Relaxed structures: BP

The amount of Sn in BP was varied, by putting it in place of one B atom in cells of 72, 48 and 32 atoms. In each cell the atoms and the lattice relaxed.

Sn substituting for B in BP (P63mc), 2.78% Sn, relaxed in r2SCAN:
{"group": "P3m1", "cell": {"a": 9.664, "c": 10.66}, "sites": [["B", "1a", 0, 0, 0.5016], ["B", "1b", "1/3", "2/3", 0.0003], ["B", "1b", "1/3", "2/3", 0.5004], ["B", "1c", "2/3", "1/3", 0.4992], ["B", "1c", "2/3", "1/3", 0.9992], ["B", "3d", 0.1109, 0.5554, 0.7502], ["B", "3d", 0.1117, 0.5559, 0.2502], ["B", "3d", 0.1138, 0.2275, 0.2571], ["B", "3d", 0.1141, 0.2282, 0.7432], ["B", "3d", 0.4443, 0.2221, 0.7493], ["B", "3d", 0.4448, 0.2224, 0.2491], ["B", "6e", 0.3357, 0.0008, 0.4998], ["B", "6e", 0.3386, 0.0002, 0.0003], ["P", "1a", 0, 0, 0.2205], ["P", "1a", 0, 0, 0.6887], ["P", "1b", "1/3", "2/3", 0.1872], ["P", "1b", "1/3", "2/3", 0.6879], ["P", "1c", "2/3", "1/3", 0.1861], ["P", "1c", "2/3", "1/3", 0.6866], ["P", "3d", 0.11, 0.555, 0.9378], ["P", "3d", 0.1116, 0.5558, 0.4368], ["P", "3d", 0.1129, 0.2259, 0.4421], ["P", "3d", 0.1306, 0.2612, 0.9249], ["P", "3d", 0.4443, 0.2222, 0.9363], ["P", "3d", 0.4448, 0.2224, 0.4362], ["P", "6e", 0.0003, 0.3337, 0.1878], ["P", "6e", 0.3361, 0.001, 0.6849], ["Sn", "1a", 0, 0, 0.0014]]}

Sn substituting for B in BP (P63mc), 2.78% Sn, relaxed in PBEsol:
{"group": "P3m1", "cell": {"a": 9.626, "c": 10.615}, "sites": [["B", "1a", 0, 0, 0.5013], ["B", "1b", "1/3", "2/3", 0.0003], ["B", "1b", "1/3", "2/3", 0.5005], ["B", "1c", "2/3", "1/3", 0.4992], ["B", "1c", "2/3", "1/3", 0.9992], ["B", "3d", 0.111, 0.5555, 0.7504], ["B", "3d", 0.1117, 0.5559, 0.2501], ["B", "3d", 0.1139, 0.2279, 0.7427], ["B", "3d", 0.1139, 0.2279, 0.2572], ["B", "3d", 0.4443, 0.2221, 0.7494], ["B", "3d", 0.4448, 0.2224, 0.2491], ["B", "6e", 0.3359, 0.001, 0.4998], ["B", "6e", 0.3387, 0.0006, 0.0005], ["P", "1a", 0, 0, 0.222], ["P", "1a", 0, 0, 0.6886], ["P", "1b", "1/3", "2/3", 0.1871], ["P", "1b", "1/3", "2/3", 0.688], ["P", "1c", "2/3", "1/3", 0.186], ["P", "1c", "2/3", "1/3", 0.6867], ["P", "3d", 0.11, 0.555, 0.9379], ["P", "3d", 0.1117, 0.5558, 0.4367], ["P", "3d", 0.113, 0.226, 0.4423], ["P", "3d", 0.1313, 0.2625, 0.9242], ["P", "3d", 0.4443, 0.2222, 0.9363], ["P", "3d", 0.4448, 0.2224, 0.4362], ["P", "6e", 0.0003, 0.3336, 0.1878], ["P", "6e", 0.3363, 0.0011, 0.6849], ["Sn", "1a", 0, 0, 0.0016]]}

Sn substituting for B in BP (P63mc), 4.17% Sn, relaxed in r2SCAN:
{"group": "R3", "cell": {"a": 11.215, "c": 16.031}, "sites": [["B", "3a", 0, 0, 0.5006], ["B", "3a", 0, 0, 0.8343], ["B", "9b", 0.0004, 0.6661, 0.6659], ["B", "9b", 0.0005, 0.1702, 0.3373], ["B", "9b", 0.008, 0.5039, 0.4989], ["B", "9b", 0.1615, 0.4948, 0.6626], ["B", "9b", 0.1655, 0.8319, 0.5], ["B", "9b", 0.166, 0.0003, 0.667], ["B", "9b", 0.1697, 0.3409, 0.1678], ["P", "3a", 0, 0, 0.3118], ["P", "3a", 0, 0, 0.6251], ["P", "3a", 0, 0, 0.9596], ["P", "9b", 0.0009, 0.6675, 0.1241], ["P", "9b", 0.002, 0.5016, 0.2902], ["P", "9b", 0.0032, 0.1669, 0.4609], ["P", "9b", 0.1347, 0.468, 0.7835], ["P", "9b", 0.1645, 0.0032, 0.7919], ["P", "9b", 0.1668, 0.3337, 0.2924], ["P", "9b", 0.1671, 0.335, 0.9565], ["Sn", "3a", 0, 0, 0.1651]]}

Sn substituting for B in BP (P63mc), 4.17% Sn, relaxed in PBEsol:
{"group": "R3", "cell": {"a": 11.169, "c": 15.959}, "sites": [["B", "3a", 0, 0, 0.3338], ["B", "3a", 0, 0, 0.6677], ["B", "9b", 0.0003, 0.1705, 0.1707], ["B", "9b", 0.0004, 0.6661, 0.4993], ["B", "9b", 0.0081, 0.5042, 0.3322], ["B", "9b", 0.1618, 0.4952, 0.4957], ["B", "9b", 0.1655, 0.8319, 0.3333], ["B", "9b", 0.1661, 0.0003, 0.5004], ["B", "9b", 0.17, 0.3408, 0.0013], ["P", "3a", 0, 0, 0.1461], ["P", "3a", 0, 0, 0.4584], ["P", "3a", 0, 0, 0.793], ["P", "9b", 0, 0.1998, 0.9498], ["P", "9b", 0.0009, 0.6676, 0.9574], ["P", "9b", 0.002, 0.5017, 0.1236], ["P", "9b", 0.0032, 0.167, 0.2943], ["P", "9b", 0.1645, 0.0033, 0.6252], ["P", "9b", 0.1668, 0.3336, 0.1258], ["P", "9b", 0.1673, 0.3351, 0.7897], ["Sn", "3a", 0, 0, 0.9985]]}

Sn substituting for B in BP (P63mc), 6.25% Sn, relaxed in r2SCAN:
32
Lattice="-4.8976 2.8276 5.3686 4.8973 -2.8274 5.3682 3.2546 5.6367 -5.3684" pbc="T T T"
P 4.869 4.698 -3.375
B 3.244 3.757 -2.695
B 1.594 6.555 -2.613
P 6.203 3.593 -0.805
P -0.026 4.114 -0.804
P 3.203 3.748 -0.686
P 1.648 6.552 -0.621
Sn 0.001 1.878 -0.022
B 3.332 1.874 0
B 1.635 4.717 0.002
B 4.803 4.676 0
B 0.027 7.46 0
P 3.247 1.889 1.993
P 6.53 1.889 1.993
P -1.609 4.714 1.994
P 1.613 4.683 1.993
P 4.892 4.664 1.994
P 0 1.879 2.345
B 4.886 0.996 2.62
B 1.565 6.553 2.62
B 1.668 0.916 2.748
B 3.25 3.768 2.673
B 0.002 3.797 2.756
P -2.952 3.583 4.563
P 1.652 0.925 4.738
P 0.032 3.752 4.747
P 3.238 3.807 4.682
B 0.005 1.876 5.389
B 3.233 1.958 5.368
B 1.614 4.681 5.37
P -0.001 1.879 7.406
B 1.688 0.905 7.978

Sn substituting for B in BP (P63mc), 6.25% Sn, relaxed in PBEsol:
32
Lattice="-4.8771 2.8158 5.3438 4.8765 -2.8154 5.343 3.24 5.6111 -5.3434" pbc="T T T"
P 4.846 4.678 -3.36
B 3.231 3.739 -2.682
B 1.582 6.525 -2.598
P 6.165 3.572 -0.808
P -0.029 4.108 -0.808
P 3.188 3.728 -0.683
P 1.641 6.52 -0.615
Sn 0.002 1.869 -0.02
B 3.319 1.868 0.001
B 1.627 4.689 0.004
B 4.779 4.657 0.001
B 0.024 7.424 0.001
P 3.231 1.881 1.984
P 6.504 1.881 1.984
P 4.87 4.641 1.984
P -1.601 4.695 1.984
P 1.606 4.659 1.984
P -0.001 1.871 2.351
B 4.865 0.987 2.602
B 1.561 6.526 2.602
B 1.662 0.911 2.736
B 3.236 3.749 2.662
B 0 3.784 2.745
P -2.927 3.561 4.535
P 1.644 0.921 4.718
P 0.033 3.736 4.729
P 3.224 3.792 4.66
B 3.216 1.95 5.344
B 1.612 4.663 5.347
B 0.006 1.867 5.362
P -0.001 1.871 7.371
B 1.677 0.902 7.936
